KAl2NbO6 (C2/m)

This crystal was derived from KLa2NbO6 (C2/m) by replacing La by Y, then replacing Y by Al.

Method
Our DFT code relaxed the cell in r2SCAN, with our DFT code's soft PAW datasets, plane waves to 500 eV, Gaussian smearing of 0.02 eV. That geometry also served for the hybrid HSE06 (VASP). A copy was also relaxed with PBEsol (our DFT code).

Computing times, on virtual CPUs of a shared AMD EPYC server
Method | k-points | One run
r2SCAN (our DFT code) | 4×4×3 | 45 s on 1 CPU
PBEsol (our DFT code) | 4×4×3 | 32 s on 1 CPU
r2SCAN+D3(BJ) (our DFT code) | 4×4×3 | 24 s on 1 CPU
DD-RSH-CAM (our DFT code) | 2×2×2 | 44 s on 1 CPU
HSE06 (VASP) | 3×3×2 | not given
One run is the wall time to compute the 20-atom cell from scratch, at fixed geometry with those k-points, plus any analysis of its bands, orbitals and charges, which differs between methods. One run of DD-RSH-CAM (our DFT code) leaves out the run for its permittivity. Semilocal runs correct the energies, forces and stresses of HSE06 (VASP) for a coarse k-mesh, and a single run's time leaves them out.

The cell's proportions changed by 46% as it relaxed. A machine-learned potential finds that this structure, once disturbed, distorts and gains at least 151 meV per atom. The HSE06 k-mesh is coarse, which can put its gap about 0.05 eV off.

Structure
data_KAl2NbO6
_symmetry_space_group_name_H-M 'C2/m'
_symmetry_Int_Tables_number 12
_cell_length_a 13.977
_cell_length_b 5.197
_cell_length_c 7.144
_cell_angle_alpha 90
_cell_angle_beta 115.88
_cell_angle_gamma 90
loop_
_atom_site_label
_atom_site_fract_x
_atom_site_fract_y
_atom_site_fract_z
O1 0 0.2507 0
O2 0.3604 0 0.5715
O3 0.4083 0.2646 0.253
O4 0.1974 0.2329 0.1538
K1 0.1109 0 0.4299
Nb1 0.3298 0 0.2878
Al1 0.8994 0 0.0446
Al2 0.6114 0 0.1522

Properties
Method | Band gap (eV) | Formation energy (eV/atom) | Volume per atom (Å³) | Harmonic-mean electron mass (m_e)
r2SCAN | 3.80 | −2.813 | 11.67 | 1.900
HSE06 | 4.87 | n/a | n/a | n/a
PBEsol | 3.33 | −2.631 | 11.68 | n/a

In r2SCAN the gap is direct; the valence edge is mainly O p; the conduction edge is mainly Nb d. The hybrid DD-RSH-CAM in our DFT code disagrees on the band gap, giving 6.66 eV.

Stability
At 0 K, r2SCAN finds it unstable, with imaginary vibration at the zone centre (down to 119i cm⁻¹).